Relaxed structures: KF

Biaxial strain was applied to KF in the (001) plane. Positive strain is tensile. The atoms and the rest of the lattice relaxed, so that the only stress is the imposed one.

KF (Fm-3m), -1.5% biaxial strain in the (001) plane, relaxed in PBEsol (VASP):
{"group": "I4/mmm", "cell": {"a": 3.698, "c": 5.343}, "sites": [["F", "2b", 0, 0, 0.5], ["K", "2a", 0, 0, 0]]}

KF (Fm-3m), -1.5% biaxial strain in the (001) plane, relaxed in PW91 (SIESTA):
{"group": "I4/mmm", "cell": {"a": 3.763, "c": 5.434}, "sites": [["F", "2b", 0, 0, 0.5], ["K", "2a", 0, 0, 0]]}

KF (Fm-3m), +1.5% biaxial strain in the (001) plane, relaxed in PBEsol (VASP):
{"group": "I4/mmm", "cell": {"a": 3.811, "c": 5.277}, "sites": [["F", "2b", 0, 0, 0.5], ["K", "2a", 0, 0, 0]]}

KF (Fm-3m), +1.5% biaxial strain in the (001) plane, relaxed in PW91 (SIESTA):
{"group": "I4/mmm", "cell": {"a": 3.878, "c": 5.366}, "sites": [["F", "2b", 0, 0, 0.5], ["K", "2a", 0, 0, 0]]}

KF (Fm-3m), +3% biaxial strain in the (001) plane, relaxed in PBEsol (VASP):
{"group": "I4/mmm", "cell": {"a": 3.867, "c": 5.247}, "sites": [["F", "2b", 0, 0, 0.5], ["K", "2a", 0, 0, 0]]}

KF (Fm-3m), +3% biaxial strain in the (001) plane, relaxed in PW91 (SIESTA):
{"group": "I4/mmm", "cell": {"a": 3.935, "c": 5.334}, "sites": [["F", "2b", 0, 0, 0.5], ["K", "2a", 0, 0, 0]]}

KF (Fm-3m), +3% biaxial strain in the (001) plane, other dimensions held, relaxed in PBEsol (VASP):
{"group": "I4/mmm", "cell": {"a": 3.867, "c": 5.309}, "sites": [["F", "2b", 0, 0, 0.5], ["K", "2a", 0, 0, 0]]}

KF (Fm-3m), +3% biaxial strain in the (001) plane, other dimensions held, relaxed in PW91 (SIESTA):
{"group": "I4/mmm", "cell": {"a": 3.935, "c": 5.403}, "sites": [["F", "2b", 0, 0, 0.5], ["K", "2a", 0, 0, 0]]}
